Relaxed structures: AuIn2

In AuIn2, one In atom in 16 was replaced by Rh or Ir. All runs used one cell of 24 atoms, in which the atoms and the lattice relaxed.

Rh substituting for In in AuIn2 (Fm-3m), 1 in 16, relaxed in r2SCAN (VASP):
{"group": "F-43m", "cell": {"a": 13.053}, "sites": [["Au", "16e", 0.1241, 0.1241, 0.6241], ["Au", "16e", 0.1264, 0.1264, 0.1264], ["In", "4b", 0, 0, 0.5], ["In", "4c", 0.25, 0.25, 0.25], ["In", "4d", 0.25, 0.25, 0.75], ["In", "24f", 0, 0, 0.2381], ["In", "24g", 0.0015, 0.25, 0.75], ["Rh", "4a", 0, 0, 0]]}

Rh substituting for In in AuIn2 (Fm-3m), 1 in 16, relaxed in PBEsol (VASP):
{"group": "F-43m", "cell": {"a": 12.971}, "sites": [["Au", "16e", 0.124, 0.124, 0.624], ["Au", "16e", 0.126, 0.126, 0.126], ["In", "4b", 0, 0, 0.5], ["In", "4c", 0.25, 0.25, 0.25], ["In", "4d", 0.25, 0.25, 0.75], ["In", "24f", 0, 0, 0.2382], ["In", "24g", 0.0014, 0.25, 0.75], ["Rh", "4a", 0, 0, 0]]}

Ir substituting for In in AuIn2 (Fm-3m), 1 in 16, relaxed in r2SCAN (VASP):
{"group": "F-43m", "cell": {"a": 13.046}, "sites": [["Au", "16e", 0.1241, 0.1241, 0.6241], ["Au", "16e", 0.1266, 0.1266, 0.1266], ["In", "4b", 0, 0, 0.5], ["In", "4c", 0.25, 0.25, 0.25], ["In", "4d", 0.25, 0.25, 0.75], ["In", "24f", 0, 0, 0.2368], ["In", "24g", 0.0017, 0.25, 0.75], ["Ir", "4a", 0, 0, 0]]}

Ir substituting for In in AuIn2 (Fm-3m), 1 in 16, relaxed in PBEsol (VASP):
{"group": "F-43m", "cell": {"a": 12.965}, "sites": [["Au", "16e", 0.124, 0.124, 0.624], ["Au", "16e", 0.1261, 0.1261, 0.1261], ["In", "4b", 0, 0, 0.5], ["In", "4c", 0.25, 0.25, 0.25], ["In", "4d", 0.25, 0.25, 0.75], ["In", "24f", 0, 0, 0.2376], ["In", "24g", 0.0015, 0.25, 0.75], ["Ir", "4a", 0, 0, 0]]}
